Computed properties of Hf2Ti2NbN5 (I4mm)

This crystal was derived from Hf2Ti2VN5 (I4mm; itself made from TiN by substitution) by replacing V by Nb.

Structure relaxed by PBEsol in the program VASP. Relaxed separately: the machine-learned potential PET-OMat-S.

Computing times, on virtual CPUs of a shared server
Method | k-points | One run
PBEsol (VASP) | 10×10×10 | 2.8 min on 4 CPUs
r2SCAN (VASP) | 10×10×10 | 3.4 min on 6 CPUs
PET-OMat-S | n/a | under 1 s on 1 CPU
One run is the wall time to compute the 10-atom cell from scratch, at fixed geometry with those k-points, plus any analysis of its bands, orbitals and charges, which differs between methods.

The density of states is a broadened average over interpolated bands, and can be 20% or more from the value at the Fermi level itself.

The crystal is tetragonal (I4mm). Its primitive cell in POSCAR format:
Hf2Ti2NbN5
1.0
0 -3.09 0
-3.09 0 0
1.545 -1.545 -10.9597
N Ti Nb Hf
5 2 1 2
Direct
0.8995 0.1005 0.201
0.2996 0.7004 0.4007
0.6991 0.3009 0.6018
0.1014 0.8986 0.7973
0.5006 0.4994 0.9988
0.7998 0.2002 0.4003
0.5965 0.4035 0.807
0.0048 0.9952 0.9904
0.3987 0.6013 0.2025
0.1999 0.8001 0.6002

Property | PBEsol | PET-OMat-S
Formation energy (eV/atom) | −1.806 | −1.618
Volume per atom (Å³) | 10.46 | 10.85
Bulk modulus (GPa) | n/a | 261
Density of states at E_F (states/eV per atom) | 0.35 | n/a

It has no band gap in PBEsol.

At 0 K, PET-OMat-S finds it unstable, with imaginary vibration in a supercell of 40 atoms (down to 63i cm⁻¹).